Relaxed structures: WMo2SnTe8

In WMo2SnTe8, one Te atom in 16 (site 8 of 8) was replaced by P, As or Sb. All runs used one cell of 24 atoms, in which the atoms and the lattice relaxed.

WMo2SnTe8 (Pm), relaxed in r2SCAN+D3(BJ):
{"group": "Pm", "cell": {"a": 6.271, "b": 3.54, "c": 14.499, "beta": 91.21}, "sites": [["Mo", "1b", 0.1132, 0.5, 0.9929], ["Mo", "1b", 0.7304, 0.5, 0.5071], ["Sn", "1a", 0.7543, 0, 0.0116], ["Te", "1a", 0.0783, 0, 0.8449], ["Te", "1a", 0.3459, 0, 0.1041], ["Te", "1a", 0.6381, 0, 0.6414], ["Te", "1a", 0.9727, 0, 0.4005], ["Te", "1b", 0.1312, 0.5, 0.5992], ["Te", "1b", 0.4629, 0.5, 0.3574], ["Te", "1b", 0.4796, 0.5, 0.8806], ["Te", "1b", 0.921, 0.5, 0.1682], ["W", "1a", 0.3723, 0, 0.4921]]}

WMo2SnTe8 (Pm), relaxed in PBE+D3(BJ):
{"group": "Pm", "cell": {"a": 6.279, "b": 3.512, "c": 13.913, "beta": 91.14}, "sites": [["Mo", "1a", 0.1127, 0, 0.9917], ["Mo", "1a", 0.7328, 0, 0.5086], ["Sn", "1b", 0.7533, 0.5, 0.0098], ["Te", "1a", 0.1318, 0, 0.6035], ["Te", "1a", 0.4676, 0, 0.3508], ["Te", "1a", 0.4749, 0, 0.875], ["Te", "1a", 0.923, 0, 0.1757], ["Te", "1b", 0.0699, 0.5, 0.8366], ["Te", "1b", 0.3439, 0.5, 0.1076], ["Te", "1b", 0.6388, 0.5, 0.6497], ["Te", "1b", 0.9762, 0.5, 0.3984], ["W", "1b", 0.3751, 0.5, 0.4926]]}

P substituting for Te (site 8 of 8) in WMo2SnTe8 (Pm), 1 in 16, relaxed in r2SCAN+D3(BJ):
24
Lattice="0 -7.0827 0 6.2662 -3.5414 0.2916 -0.3256 3.5414 14.2818" pbc="T T T"
Sn 1.534 -7.056 0.214
Sn 1.534 -3.568 0.214
Te 4.061 -7.067 1.677
Te 4.061 -3.557 1.677
Te 0.453 -1.771 2.409
Te 0.402 -5.312 2.472
Te 3.182 -5.312 5.202
Te 3.28 -1.771 5.433
Te 0.044 -3.524 5.783
Te 0.044 -0.018 5.783
W 3.787 -6.913 7.295
W 3.787 -3.712 7.295
Mo 1.496 -5.312 7.363
Mo 1.501 -1.771 7.446
P 5.351 -5.312 8.229
Te 5.187 -1.771 8.845
Te 2.057 -3.571 9.369
Te 2.057 0.03 9.369
Te 5.517 -7.062 12.281
Te 5.517 -3.563 12.281
Te 2.983 -5.312 12.728
Te 2.989 -1.771 12.673
Mo 5.222 -5.312 14.447
Mo 5.242 -1.771 14.396

P substituting for Te (site 8 of 8) in WMo2SnTe8 (Pm), 1 in 16, relaxed in PBE+D3(BJ):
24
Lattice="0 -7.0124 0 6.2746 -3.5062 0.2809 -0.3239 3.5062 13.7133" pbc="T T T"
Sn 1.546 -6.991 0.179
Sn 1.546 -3.528 0.179
Te 4.085 -6.996 1.655
Te 4.085 -3.522 1.655
Te 0.431 -1.753 2.408
Te 0.403 -5.259 2.479
Te 3.163 -5.259 4.92
Te 3.246 -1.753 5.121
Te 0.014 -3.493 5.521
Te 0.014 -0.013 5.521
W 3.777 -6.862 7.017
W 3.777 -3.657 7.017
Mo 1.474 -5.259 7.094
Mo 1.474 -1.753 7.166
P 5.342 -5.259 8.003
Te 5.196 -1.753 8.563
Te 2.051 -3.527 9.105
Te 2.051 0.021 9.105
Te 5.583 -6.979 11.665
Te 5.583 -3.539 11.665
Te 3.048 -5.259 12.14
Te 3.016 -1.753 12.095
Mo 5.258 -1.753 13.789
Mo 5.245 -5.259 13.866

As substituting for Te (site 8 of 8) in WMo2SnTe8 (Pm), 1 in 16, relaxed in r2SCAN+D3(BJ):
24
Lattice="0 -7.0853 0 6.3072 -3.5426 0.2921 -0.3183 3.5426 14.1566" pbc="T T T"
Sn 1.543 -7.063 0.204
Sn 1.543 -3.565 0.204
Te 4.097 -7.072 1.659
Te 4.097 -3.556 1.659
Te 0.441 -1.771 2.391
Te 0.42 -5.314 2.453
Te 3.223 -5.314 5.166
Te 3.279 -1.771 5.3
Te 0.038 -3.525 5.745
Te 0.038 -0.018 5.745
W 3.789 -6.986 7.211
W 3.789 -3.642 7.211
Mo 1.517 -5.314 7.302
Mo 1.542 -1.771 7.363
As 5.355 -5.314 8.354
Te 5.246 -1.771 8.78
Te 2.082 -3.565 9.296
Te 2.082 0.022 9.296
Te 5.575 -7.062 12.152
Te 5.575 -3.566 12.152
Te 3.03 -5.314 12.603
Te 3.019 -1.771 12.563
Mo 5.267 -5.314 14.312
Mo 5.277 -1.771 14.26

As substituting for Te (site 8 of 8) in WMo2SnTe8 (Pm), 1 in 16, relaxed in PBE+D3(BJ):
24
Lattice="0 -7.015 0 6.3127 -3.5075 0.2762 -0.3285 3.5075 13.6017" pbc="T T T"
Sn 1.55 -6.997 0.167
Sn 1.55 -3.526 0.167
Te 4.118 -7.001 1.63
Te 4.118 -3.521 1.63
Te 0.429 -1.754 2.393
Te 0.41 -5.261 2.457
Te 3.203 -5.261 4.888
Te 3.248 -1.754 4.993
Te 0.004 -3.49 5.492
Te 0.004 -0.017 5.492
W 3.776 -6.934 6.937
W 3.776 -3.589 6.937
Mo 1.495 -5.261 7.037
Mo 1.513 -1.754 7.084
As 5.339 -5.261 8.167
Te 5.253 -1.754 8.496
Te 2.066 -3.521 9.034
Te 2.066 0.013 9.034
Te 5.621 -6.982 11.541
Te 5.621 -3.541 11.541
Te 3.062 -5.261 12.027
Te 3.039 -1.754 11.991
Mo 5.271 -5.261 13.732
Mo 5.279 -1.754 13.667

Sb substituting for Te (site 8 of 8) in WMo2SnTe8 (Pm), 1 in 16, relaxed in r2SCAN+D3(BJ):
24
Lattice="0 -7.1102 0 6.3765 -3.5551 0.2938 -0.3086 3.5551 13.9795" pbc="T T T"
Sn 1.55 -7.091 0.193
Sn 1.55 -3.575 0.193
Te 4.155 -7.101 1.632
Te 4.155 -3.565 1.632
Te 0.414 -5.333 2.41
Te 0.456 -1.778 2.363
Te 3.287 -5.333 5.114
Te 3.316 -1.778 5.131
Te 0.037 -3.532 5.697
Te 0.037 -0.024 5.697
W 3.817 -7.093 7.096
W 3.817 -3.572 7.096
Mo 1.553 -5.333 7.209
Mo 1.6 -1.778 7.235
Sb 5.403 -5.333 8.577
Te 5.339 -1.778 8.677
Te 2.112 -3.565 9.177
Te 2.112 0.01 9.177
Te 5.657 -7.092 11.972
Te 5.657 -3.573 11.972
Te 3.062 -5.333 12.44
Te 3.078 -1.778 12.4
Mo 5.32 -5.333 14.106
Mo 5.33 -1.778 14.08

Sb substituting for Te (site 8 of 8) in WMo2SnTe8 (Pm), 1 in 16, relaxed in PBE+D3(BJ):
24
Lattice="0 -7.0358 0 6.3717 -3.5179 0.2717 -0.3357 3.5179 13.5199" pbc="T T T"
Sn 1.557 -7.025 0.164
Sn 1.557 -3.528 0.164
Te 4.164 -7.031 1.611
Te 4.164 -3.523 1.611
Te 0.405 -5.277 2.42
Te 0.428 -1.759 2.388
Te 3.245 -5.277 4.865
Te 3.268 -1.759 4.874
Te -0.009 -3.497 5.471
Te -0.009 -0.021 5.471
W 3.787 -7.023 6.861
W 3.787 -3.531 6.861
Mo 1.516 -5.277 6.982
Mo 1.555 -1.759 7.003
Sb 5.377 -5.277 8.389
Te 5.323 -1.759 8.431
Te 2.087 -3.525 8.962
Te 2.087 0.007 8.962
Te 5.69 -7.015 11.462
Te 5.69 -3.539 11.462
Te 3.075 -5.277 11.948
Te 3.077 -1.759 11.927
Mo 5.305 -5.277 13.616
Mo 5.307 -1.759 13.597
